Relaxed structures: WMo

The outermost plane of Mo on both faces of a (001) film of WMo was replaced by Nb, Ru or Ta. The film has 8 atoms in its cell. They relaxed, at the in-plane lattice that an earlier step gave it.

A (001) film of WMo, about 9 Å thick ({110} on the underlying cubic axes), relaxed in PBE:
8
Lattice="3.1691 0 0 0 4.4859 0 0 0 19.7338" pbc="T T F"
Mo 1.585 1.121 6.553
W 0 3.364 6.604
W 0 1.121 8.735
Mo 1.585 3.364 8.742
W 1.585 1.121 10.999
Mo 0 3.364 10.992
W 1.585 3.364 13.13
Mo 0 1.121 13.181

A (001) film of WMo, about 9 Å thick ({110} on the underlying cubic axes), relaxed in r2SCAN:
8
Lattice="3.1691 0 0 0 4.4859 0 0 0 19.7338" pbc="T T F"
Mo 1.585 1.121 6.573
W 0 3.364 6.632
W 0 1.121 8.741
Mo 1.585 3.364 8.748
W 1.585 1.121 10.993
Mo 0 3.364 10.986
W 1.585 3.364 13.102
Mo 0 1.121 13.16

A (001) film of WMo, about 9 Å thick ({110} on the underlying cubic axes), with Nb for the outermost Mo, relaxed in PBE:
8
Lattice="3.1691 0 0 0 4.4859 0 0 0 19.6305" pbc="T T F"
Nb 1.585 1.121 6.384
W 0 3.364 6.563
W 0 1.121 8.708
Mo 1.585 3.364 8.678
W 1.585 1.121 10.923
Mo 0 3.364 10.952
W 1.585 3.364 13.067
Nb 0 1.121 13.246

A (001) film of WMo, about 9 Å thick ({110} on the underlying cubic axes), with Nb for the outermost Mo, relaxed in r2SCAN:
8
Lattice="3.1691 0 0 0 4.4859 0 0 0 19.6305" pbc="T T F"
Nb 1.585 1.121 6.405
W 0 3.364 6.588
W 0 1.121 8.718
Mo 1.585 3.364 8.684
W 1.585 1.121 10.913
Mo 0 3.364 10.946
W 1.585 3.364 13.042
Nb 0 1.121 13.225

A (001) film of WMo, about 9 Å thick ({110} on the underlying cubic axes), with Ru for the outermost Mo, relaxed in PBE:
8
Lattice="3.1691 0 0 0 4.4859 0 0 0 19.6305" pbc="T T F"
W 0 3.364 6.521
Ru 1.585 1.121 6.617
W 0 1.121 8.685
Mo 1.585 3.364 8.653
W 1.585 1.121 10.945
Mo 0 3.364 10.978
Ru 0 1.121 13.014
W 1.585 3.364 13.11

A (001) film of WMo, about 9 Å thick ({110} on the underlying cubic axes), with Ru for the outermost Mo, relaxed in r2SCAN:
8
Lattice="3.1691 0 0 0 4.4859 0 0 0 19.6305" pbc="T T F"
W 0 3.364 6.548
Ru 1.585 1.121 6.647
W 0 1.121 8.692
Mo 1.585 3.364 8.657
W 1.585 1.121 10.939
Mo 0 3.364 10.974
Ru 0 1.121 12.983
W 1.585 3.364 13.082

A (001) film of WMo, about 9 Å thick ({110} on the underlying cubic axes), with Ta for the outermost Mo, relaxed in PBE:
8
Lattice="3.1691 0 0 0 4.4859 0 0 0 19.6305" pbc="T T F"
Ta 1.585 1.121 6.406
W 0 3.364 6.542
W 0 1.121 8.71
Mo 1.585 3.364 8.675
W 1.585 1.121 10.921
Mo 0 3.364 10.955
W 1.585 3.364 13.089
Ta 0 1.121 13.224

A (001) film of WMo, about 9 Å thick ({110} on the underlying cubic axes), with Ta for the outermost Mo, relaxed in r2SCAN:
8
Lattice="3.1691 0 0 0 4.4859 0 0 0 19.6305" pbc="T T F"
Ta 1.585 1.121 6.434
W 0 3.364 6.566
W 0 1.121 8.719
Mo 1.585 3.364 8.682
W 1.585 1.121 10.911
Mo 0 3.364 10.949
W 1.585 3.364 13.064
Ta 0 1.121 13.197
